Orthorhombic ZrTiH2 from first principles

The starting structure is that of TiH (P4_2/mmc), with 1/2 of the Ti replaced by Zr in one ordered arrangement.

Structure relaxed by PBE in the program VASP. Relaxed separately: the machine-learned potential PET-OMat-S.

Computing times, on virtual CPUs of a shared server
Method | k-points | One run
PBE (VASP) | 10×10×2 | 4.5 min on 2 CPUs
TPSS (VASP) | 10×10×2 | 13 min on 4 CPUs
PET-OMat-S | n/a | under 1 s on 1 CPU
One run is the wall time to compute the 12-atom cell from scratch, at fixed geometry with those k-points, plus any analysis of its bands, orbitals and charges, which differs between methods.

The density of states is a broadened average over interpolated bands, and can be 20% or more from the value at the Fermi level itself.

The crystal is orthorhombic (Pmm2). Its primitive cell in JSON:
{"lattice_angstrom": [[3.1134, 0.0, 0.0], [0.0, 3.0883, 0.0], [0.0, 0.0, 14.4173]], "species": ["H", "H", "H", "H", "H", "H", "Ti", "Ti", "Ti", "Zr", "Zr", "Zr"], "fractional": [[0.0, 0.0, 0.0812], [0.0, 0.0, 0.2317], [0.0, 0.0, 0.4148], [0.0, 0.0, 0.5959], [0.0, 0.0, 0.7475], [0.0, 0.0, 0.9289], [0.5, 0.0, 0.1564], [0.0, 0.5, 0.0056], [0.0, 0.5, 0.6714], [0.5, 0.0, 0.5053], [0.0, 0.5, 0.3234], [0.5, 0.0, 0.838]]}

Property | Method and value
Formation energy (eV/atom) | PBE gives −0.374, PET-OMat-S gives −0.390
Volume per atom (Å³) | PBE gives 11.55, PET-OMat-S gives 11.60
Bulk modulus (GPa) | PET-OMat-S gives 113
Density of states within 0.4 eV of E_F (states/eV per atom) | PBE gives 0.65

It has no band gap in PBE, and the states at the Fermi level are mainly Ti d and Zr d.

At 0 K, PET-OMat-S finds no imaginary vibration in a supercell of 48 atoms.